Hexagonal TaNiGa from first principles

The starting structure is a calculated one from the Alexandria database (agm001266966).

The geometry is from r2SCAN (our DFT code, 500 eV cutoff) under symmetry constraints. Single-point runs followed with the hybrid HSE06 (our DFT code) and RPA@r2SCAN (VASP). Values from PBEsol (our DFT code) follow a separate relaxation.

Computing times, on virtual CPUs of a shared AMD EPYC server
Method | k-points | One run
r2SCAN (our DFT code) | 10×10×13 | 30 s on 1 CPU
r2SCAN (VASP) | 10×10×13 | not given
PBEsol (our DFT code) | 10×10×13 | 24 s on 1 CPU
r2SCAN+rVV10 (VASP) | 10×10×13 | not given
OFR2 (VASP) | 10×10×13 | not given
HSE06 (our DFT code) | 8×8×11 | 49 s on 2 CPUs
RPA@r2SCAN (VASP) | n/a | not given
PBEsol+DMFT (w2dynamics) | 22×18×18 | not given
One run is the wall time to compute the 3-atom cell from scratch, at fixed geometry with those k-points, plus any analysis of its bands, orbitals and charges, which differs between methods. The RPA's time for a cell covers about twenty starts of its program, on the primitive cell and several k-meshes, which count as one run. DMFT's k-points and times are for primitive cells, which can have fewer atoms, and one run covers its bands and all the iterations of its loop.

The properties listed below are for a state with no moment on Ni. The RPA's numerical error is about 5 meV per atom in a crystal with a clear gap and 15 in one without, or at times three times that, so it doesn't resolve smaller differences. Its formation energies count from magnetic elements whose own energies can be 0.1 to 0.2 eV per atom off. HSE06 tends to make a metal's bands too wide and its moments too large, so a GGA is often nearer to measurement. The density of states is a broadened average over interpolated bands, and can be 20% or more from the value at the Fermi level itself.

The crystal is hexagonal (P-6m2). Its primitive cell in fractional coordinates:
a, b, c = 4.128, 4.128, 2.867 Å; α, β, γ = 90°, 90°, 120°
Ni 0.3333 0.6667 0.5
Ga 0.6667 0.3333 0.5
Ta 0 0 0

Property | Method and value
Formation energy (eV/atom) | r2SCAN gives −0.315, PBEsol gives −0.336, RPA@r2SCAN gives −0.326
Volume per atom (Å³) | r2SCAN gives 14.10, PBEsol gives 13.94
Bulk modulus (GPa) | PBEsol gives 201
Density of states at E_F (states/eV per atom) | r2SCAN gives 0.73, HSE06 gives 0.54, PBEsol gives 0.76
Shear modulus (GPa) | PBEsol gives 95
Debye temperature from elasticity (K) | PBEsol gives 384
Highest phonon at Γ (cm⁻¹) | PBEsol gives 292

It has no band gap in r2SCAN, and the states at the Fermi level are mainly Ni d and Ta d. It has none in HSE06 either. Dynamical mean-field theory (PBEsol+DMFT in w2dynamics; U = 8.5 eV and J = 0.93 eV on Ni d) describes the paramagnet at 600 K. Such results depend on U and J. The paramagnet is a Fermi liquid. It has a mass enhancement of 1.2 and no large unscreened d moment.

A sample of this composition has been made, with a cell that fits P63/mmc (Heletta et al., 2019).

At 0 K, PBEsol finds no imaginary vibration at the zone centre.